Trigonal CrTi2HfN4 from first principles

CrTi2HfN4 was built from CrTi2ZrN4 (R3m; itself made from TiN by substitution) by replacing Zr by Hf.

Method
We optimised the atoms and lattice with plane-wave PBEsol in VASP, keeping the symmetry. For comparison we relaxed it with the machine-learned potential MACE-MPA-0.

Computing times, on virtual CPUs of a shared Intel Xeon server
Method | k-points | One run
PBEsol (VASP) | 14×14×14 | not given
r2SCAN (VASP) | 14×14×14 | not given
OFR2 (VASP) | 14×14×14 | not given
MACE-MPA-0 | n/a | under 1 s on 1 CPU
PBEsol+DMFT (w2dynamics) | 12×12×12 | 20 min on 8 CPUs
One run is the wall time to compute the 8-atom cell from scratch, at fixed geometry with those k-points, plus any analysis of its bands, orbitals and charges, which differs between methods. DMFT's k-points and times are for primitive cells, which can have fewer atoms, and one run covers its bands and all the iterations of its loop.

The density of states is a broadened average over interpolated bands, and can be 20% or more from the value at the Fermi level itself. The spins were started parallel, and another order may lie lower.

Structure
The crystal is trigonal (R3m). Its primitive cell in JSON:
{"lattice_angstrom": [[-3.0434, 0.0, 0.0], [1.5217, -2.6356, 0.0], [1.5217, 0.8785, 9.5824]], "species": ["N", "N", "N", "N", "Ti", "Ti", "Cr", "Hf"], "fractional": [[0.2446, 0.6223, 0.867], [0.7466, 0.8733, 0.6199], [0.261, 0.1305, 0.3915], [0.7465, 0.3732, 0.1197], [0.995, 0.9975, 0.9924], [0.4953, 0.2477, 0.743], [0.0067, 0.5033, 0.51], [0.5043, 0.7522, 0.2565]]}

Properties
Formation energy (eV/atom): PBEsol gives −1.594, MACE-MPA-0 gives −1.426
Spin moment per atom (μB): PBEsol gives 0.26
Volume per atom (Å³): PBEsol gives 9.61, MACE-MPA-0 gives 9.86
Bulk modulus (GPa): MACE-MPA-0 gives 248
Density of states at E_F (states/eV per atom): PBEsol gives 0.33

It has no band gap in PBEsol. Dynamical mean-field theory (PBEsol+DMFT in w2dynamics; U = 5.7 eV and J = 0.7 eV on Cr d; U = 4.6 eV and J = 0.57 eV on Ti d; a static U of 6 eV on N p) describes the paramagnet at 600 K. Such results depend on U and J, and some true Mott insulators stay metals. The paramagnet is a bad metal, in which d electrons of Cr scatter too strongly to form quasiparticles, so it has no mass enhancement. It has unscreened d moments of up to 1.9 μB.

Stability
At 0 K, MACE-MPA-0 finds no imaginary vibration in a supercell of 32 atoms.